Relaxed structures: In5GaN6

In In5GaN6, every In atom was replaced by Al, Sc or Y. Each began in the structure of In5GaN6, and the atoms and the lattice relaxed within its symmetry.

Sc5GaN6 (P3m1), held on the lattice of In5GaN6, relaxed in PBEsol:
{"group": "P3m1", "cell": {"a": 3.478, "c": 16.953}, "sites": [["Ga", "1a", 0, 0, 0.5044], ["N", "1a", 0, 0, 0.2965], ["N", "1a", 0, 0, 0.623], ["N", "1a", 0, 0, 0.9583], ["N", "1c", "2/3", "1/3", 0.1274], ["N", "1c", "2/3", "1/3", 0.4681], ["N", "1c", "2/3", "1/3", 0.7892], ["Sc", "1a", 0, 0, 0.1676], ["Sc", "1a", 0, 0, 0.8295], ["Sc", "1c", "2/3", "1/3", 0.3374], ["Sc", "1c", "2/3", "1/3", 0.6602], ["Sc", "1c", "2/3", "1/3", 0.9985]]}
